Relaxed structures: Hg4Zn3Te7

The Zn and Hg atoms of Hg4Zn3Te7 were arranged in different patterns on the sites that they share. All patterns used one cell of 14 atoms with 7 of these sites, and the atoms and the lattice relaxed.

Hg4Zn3Te7 (R3m), R3m order with 29% unlike pairs, relaxed in r2SCAN (VASP):
{"group": "R3m", "cell": {"a": 4.505, "c": 77.622}, "sites": [["Hg", "3a", 0, 0, 0.1445], ["Hg", "3a", 0, 0, 0.2833], ["Hg", "3a", 0, 0, 0.7168], ["Hg", "3a", 0, 0, 0], ["Te", "3a", 0, 0, 0.0363], ["Te", "3a", 0, 0, 0.1809], ["Te", "3a", 0, 0, 0.3195], ["Te", "3a", 0, 0, 0.464], ["Te", "3a", 0, 0, 0.6029], ["Te", "3a", 0, 0, 0.7533], ["Te", "3a", 0, 0, 0.892], ["Zn", "3a", 0, 0, 0.43], ["Zn", "3a", 0, 0, 0.5689], ["Zn", "3a", 0, 0, 0.8577]]}

Hg4Zn3Te7 (R3m), R3m order with 29% unlike pairs, relaxed in PBEsol (VASP):
{"group": "R3m", "cell": {"a": 4.47, "c": 76.921}, "sites": [["Hg", "3a", 0, 0, 0], ["Hg", "3a", 0, 0, 0.2832], ["Hg", "3a", 0, 0, 0.7167], ["Hg", "3a", 0, 0, 0.8555], ["Te", "3a", 0, 0, 0.108], ["Te", "3a", 0, 0, 0.2467], ["Te", "3a", 0, 0, 0.3971], ["Te", "3a", 0, 0, 0.5359], ["Te", "3a", 0, 0, 0.6805], ["Te", "3a", 0, 0, 0.8191], ["Te", "3a", 0, 0, 0.9637], ["Zn", "3a", 0, 0, 0.1423], ["Zn", "3a", 0, 0, 0.4312], ["Zn", "3a", 0, 0, 0.5701]]}

Hg4Zn3Te7 (R3m), R3m order with 43% unlike pairs, relaxed in r2SCAN (VASP):
{"group": "R3m", "cell": {"a": 4.505, "c": 77.544}, "sites": [["Hg", "3a", 0, 0, 0.1443], ["Hg", "3a", 0, 0, 0.2888], ["Hg", "3a", 0, 0, 0.572], ["Hg", "3a", 0, 0, 0.7165], ["Te", "3a", 0, 0, 0.036], ["Te", "3a", 0, 0, 0.1807], ["Te", "3a", 0, 0, 0.3252], ["Te", "3a", 0, 0, 0.4638], ["Te", "3a", 0, 0, 0.6082], ["Te", "3a", 0, 0, 0.7529], ["Te", "3a", 0, 0, 0.8915], ["Zn", "3a", 0, 0, 0.0019], ["Zn", "3a", 0, 0, 0.4296], ["Zn", "3a", 0, 0, 0.8574]]}

Hg4Zn3Te7 (R3m), R3m order with 43% unlike pairs, relaxed in PBEsol (VASP):
{"group": "R3m", "cell": {"a": 4.471, "c": 76.848}, "sites": [["Hg", "3a", 0, 0, 0.2835], ["Hg", "3a", 0, 0, 0.4281], ["Hg", "3a", 0, 0, 0.7112], ["Hg", "3a", 0, 0, 0.8558], ["Te", "3a", 0, 0, 0.1085], ["Te", "3a", 0, 0, 0.247], ["Te", "3a", 0, 0, 0.3918], ["Te", "3a", 0, 0, 0.5362], ["Te", "3a", 0, 0, 0.6748], ["Te", "3a", 0, 0, 0.8193], ["Te", "3a", 0, 0, 0.9639], ["Zn", "3a", 0, 0, 0.1427], ["Zn", "3a", 0, 0, 0.5704], ["Zn", "3a", 0, 0, 0.9981]]}

Hg4Zn3Te7 (R3m), R3m order with 14% unlike pairs, relaxed in r2SCAN (VASP):
{"group": "R3m", "cell": {"a": 4.503, "c": 77.718}, "sites": [["Hg", "3a", 0, 0, 0.0029], ["Hg", "3a", 0, 0, 0.2862], ["Hg", "3a", 0, 0, 0.5695], ["Hg", "3a", 0, 0, 0.7197], ["Te", "3a", 0, 0, 0.0392], ["Te", "3a", 0, 0, 0.1783], ["Te", "3a", 0, 0, 0.3224], ["Te", "3a", 0, 0, 0.4672], ["Te", "3a", 0, 0, 0.6057], ["Te", "3a", 0, 0, 0.7562], ["Te", "3a", 0, 0, 0.8892], ["Zn", "3a", 0, 0, 0.1442], ["Zn", "3a", 0, 0, 0.433], ["Zn", "3a", 0, 0, 0.8552]]}

Hg4Zn3Te7 (R3m), R3m order with 14% unlike pairs, relaxed in PBEsol (VASP):
{"group": "R3m", "cell": {"a": 4.469, "c": 76.999}, "sites": [["Hg", "3a", 0, 0, 0.003], ["Hg", "3a", 0, 0, 0.2862], ["Hg", "3a", 0, 0, 0.5695], ["Hg", "3a", 0, 0, 0.7197], ["Te", "3a", 0, 0, 0.0392], ["Te", "3a", 0, 0, 0.1783], ["Te", "3a", 0, 0, 0.3225], ["Te", "3a", 0, 0, 0.4672], ["Te", "3a", 0, 0, 0.6058], ["Te", "3a", 0, 0, 0.7562], ["Te", "3a", 0, 0, 0.8892], ["Zn", "3a", 0, 0, 0.1441], ["Zn", "3a", 0, 0, 0.4329], ["Zn", "3a", 0, 0, 0.8551]]}
